Relaxed structures: TiMoS4

One point defect at a time was put into TiMoS4: Mo-on-Ti antisite; Mo vacancy; S-on-Mo antisite. The perfect cell has 24 atoms. Its lattice was held, and the atoms relaxed.

A neutral Mo vacancy in TiMoS4 (P-6m2), 24-atom cell, relaxed in PBE+D3(BJ) (VASP):
{"group": "P-6m2", "cell": {"a": 6.434, "c": 11.872}, "sites": [["Mo", "3k", 0.1616, 0.3231, 0.5], ["S", "2h", "1/3", "2/3", 0.3722], ["S", "2i", "2/3", "1/3", 0.1285], ["S", "6n", 0.1667, 0.3335, 0.1287], ["S", "6n", 0.3244, 0.1622, 0.3705], ["Ti", "1c", "1/3", "2/3", 0], ["Ti", "3j", 0.3331, 0.1666, 0]]}

A neutral S-on-Mo antisite in TiMoS4 (P-6m2), 24-atom cell, relaxed in PBE+D3(BJ) (VASP):
{"group": "Amm2", "cell": {"a": 11.872, "b": 6.434, "c": 11.143}, "sites": [["Mo", "2b", 0.5, 0, 0.8296], ["Mo", "4e", 0.5, 0.2419, 0.0784], ["S", "2b", 0.5, 0, 0.3981], ["S", "4c", 0.1285, 0, 0.3326], ["S", "4c", 0.1287, 0, 0.833], ["S", "4c", 0.3706, 0, 0.6636], ["S", "4c", 0.3707, 0, 0.1568], ["S", "8f", 0.1287, 0.2499, 0.5828], ["S", "8f", 0.3689, 0.241, 0.9118], ["Ti", "2a", 0, 0, 0.1661], ["Ti", "2a", 0, 0, 0.666], ["Ti", "4d", 0, 0.2496, 0.4165]]}
